Relaxed structures: KU2Se6

The amount of Ta in KU2Se6 was varied, by putting it in place of one U atom in cells of 36 and 18 atoms. In each cell the atoms and the lattice relaxed.

KU2Se6 (Immm), spin-polarized, relaxed in PBEsol:
{"group": "Immm", "cell": {"a": 3.932, "b": 5.484, "c": 21.509}, "sites": [["K", "2a", 0, 0, 0], ["Se", "4i", 0, 0, 0.224], ["Se", "8l", 0, 0.2521, 0.3915], ["U", "4j", 0, 0.5, 0.1809]]}

KU2Se6 (Immm), spin-polarized, relaxed in r2SCAN:
{"group": "Immm", "cell": {"a": 4.106, "b": 5.537, "c": 21.986}, "sites": [["K", "2a", 0, 0, 0], ["Se", "4i", 0, 0, 0.2285], ["Se", "8l", 0, 0.2425, 0.3954], ["U", "4j", 0, 0.5, 0.1788]]}

Ta substituting for U in KU2Se6 (Immm), 25% Ta, spin-polarized, relaxed in PBEsol:
18
Lattice="3.8331 5.4418 0 3.8328 -5.4417 0 1.9165 2.7209 -10.8446" pbc="T T T"
Se 3.835 1.38 -8.5
Se 7.664 1.386 -8.531
Se 3.831 4.061 -8.5
Se 7.668 4.056 -8.531
U 5.749 0 -6.929
U 5.75 5.442 -6.93
Se 5.585 -2.721 -5.865
Se 5.913 2.721 -5.865
Se 3.832 -0.082 -4.848
Se 7.666 0.082 -4.848
U 3.833 2.721 -3.992
Ta 3.833 -2.721 -3.837
Se 2.001 -1.39 -2.394
Se 5.665 -1.389 -2.394
Se 1.832 1.39 -2.394
Se 5.834 1.389 -2.394
K 3.827 0.033 -0.004
K 3.839 5.409 -0.004
